Computed properties of Sb2SnTe4Se (P1)

Sb2SnTe4Se was built from Sb2SnSe5 (P1) by replacing 80% of the Se by Te in an ordered pattern.

HSE06+D3: hybrid DFT (VASP), gave the structure
r2SCAN+D3(BJ): meta-GGA DFT (VASP), relaxed for itself

Computing times, on virtual CPUs of a shared Intel Xeon server
Method | k-points | One run
HSE06+D3 (VASP) | 3×3×3 | 5.5 min on 16 CPUs
r2SCAN+D3(BJ) (VASP) | 4×5×4 | 4 min on 2 CPUs
r2SCAN (VASP) | 4×5×4 | 11 min on 1 CPU
MS-B86bl (VASP) | 4×5×4 | 7.3 min on 1 CPU
SCAN0 (VASP) | 3×3×3 | 5.9 min on 16 CPUs
One run is the wall time to compute the 8-atom cell from scratch, at fixed geometry with those k-points, plus any analysis of its bands, orbitals and charges, which differs between methods. Semilocal runs correct the energies, forces and stresses of HSE06+D3 (VASP) for a coarse k-mesh, and a single run's time leaves them out.

Spin-orbit coupling is left out of the properties listed below, though the crystal holds Sb and Te. HSE06+D3 (VASP): In tests on layered crystals, this functional mostly had a layer's own lattice within 1%, but put the layers 2 to 3% too far apart. The HSE06+D3 k-mesh is coarse, which can put its gap about 0.05 eV off.

{"space_group": "P1 (No. 1)", "abc_angstrom": [6.803, 7.071, 7.374], "angles": [71.14, 64.75, 73.9], "sites": [["Te", "1a", 0.5397, 0.6697, 0.7285], ["Te", "1a", 0.9638, 0.6136, 0.2199], ["Te", "1a", 0.6237, 0.2253, 0.2478], ["Se", "1a", 0.3221, 0.1351, 0.9595], ["Te", "1a", 0.9782, 0.0679, 0.6081], ["Sn", "1a", 0.986, 0.0099, 0.9946], ["Sb", "1a", 0.4125, 0.8876, 0.3892], ["Sb", "1a", 0.1653, 0.5097, 0.8363]]}

Its HSE06+D3 energy of mixing from Sb2SnSe5 and Sb2SnTe5 in the P1 structure is −5 meV/atom.

Property | HSE06+D3 | r2SCAN+D3(BJ)
Band gap (eV) | 1.21 | 0.69
Formation energy (eV/atom) | n/a | −0.087
Volume per atom (Å³) | 37.44 | 36.49
Harmonic-mean electron mass (m_e) | n/a | 0.518

In HSE06+D3 the gap is indirect. SCAN0 typically makes a semiconductor's gap 0.7 eV too wide. The hybrid SCAN0 in the program VASP disagrees on the band gap, giving 1.96 eV. Rev-vdW-DF2 in the program VASP disagrees on the band gap, giving 0.29 eV. The machine-learned potential SevenNet-l3i5+D3(BJ) has no result, as it relaxes the crystal to another structure.